Crystal record: Au5Ag2Al (Pbam)

The starting structure is a calculated one from the Alexandria database (agm005906069).

Method
Structure relaxed by PBEsol in our DFT code. Also run on that structure: the hybrid HSE06 (our DFT code). Relaxed separately: the machine-learned potential PET-OMAD-S.

Computing times, on virtual CPUs of a shared AMD EPYC server
Method | k-points | One run
PBEsol (our DFT code) | 6×3×8 | 80 s on 1 CPU
r2SCAN (VASP) | 6×3×8 | not given
MGGAC (VASP) | 6×3×8 | not given
HSE06 (our DFT code) | 6×3×8 | 2.3 min on 12 CPUs
PET-OMAD-S | n/a | under 1 s on 1 CPU
One run is the wall time to compute the 16-atom cell from scratch, at fixed geometry with those k-points, plus any analysis of its bands, orbitals and charges, which differs between methods.

PBEsol: This metal's shear constants change too much with the k-mesh or smearing to give. HSE06 tends to make a metal's bands too wide and its moments too large, so a GGA is often nearer to measurement. The density of states is a broadened average over interpolated bands, and can be 20% or more from the value at the Fermi level itself.

Structure
The crystal is orthorhombic, Pbam (No. 55), with a = 5.604 Å, b = 11.177 Å, c = 4.253 Å. Its sites are Al 2d (0, 1/2, 1/2); Ag 4g (0.194, 0.1396, 0); Au 2b (0, 0, 1/2), 4g (0.199, 0.3956, 0), 4h (0.462, 0.2364, 1/2).

Stability
At 0 K, PBEsol finds no imaginary vibration at the zone centre.

Properties
Property | PBEsol | HSE06 | PET-OMAD-S
Formation energy (eV/atom) | −0.164 | n/a | −0.148
Volume per atom (Å³) | 16.65 | n/a | 16.61
Bulk modulus (GPa) | 147 | n/a | 139
Density of states within 0.4 eV of E_F (states/eV per atom) | 0.26 | 0.21 | n/a
Highest phonon at Γ (cm⁻¹) | 259 | n/a | 254

It has no band gap in PBEsol. It has none in HSE06 either.